Relaxed structures: MgZn4Se5

In MgZn4Se5, a fraction x of the Se atoms was replaced by Te. Every composition used one cell of 10 atoms with 5 of these sites, and the atoms and the lattice relaxed.

MgZn4Te3Se2 (P1), relaxed in PBEsol:
10
Lattice="-4.6918 4.6924 2.973 4.69 -4.7066 2.9926 4.7207 4.7354 -2.9955" pbc="T T T"
Te 3.693 2.743 -1.556
Zn 0.913 6.481 -0.098
Zn 2.854 0.947 0.166
Se 1 2.004 1.407
Se 4.69 -0.028 1.496
Te 2.782 5.684 1.554
Mg 0.069 0.107 2.856
Zn 3.872 -1.817 2.984
Zn 1.746 3.742 2.983
Te 1.961 -0.974 4.561

MgZn4Te4Se (I-4), relaxed in PBEsol:
{"group": "I-4", "cell": {"a": 9.561, "c": 6.057}, "sites": [["Mg", "2b", 0, 0, 0.5], ["Se", "2c", 0, 0.5, 0.25], ["Te", "8g", 0.1051, 0.7891, 0.7634], ["Zn", "8g", 0.0954, 0.3118, 0.015]]}
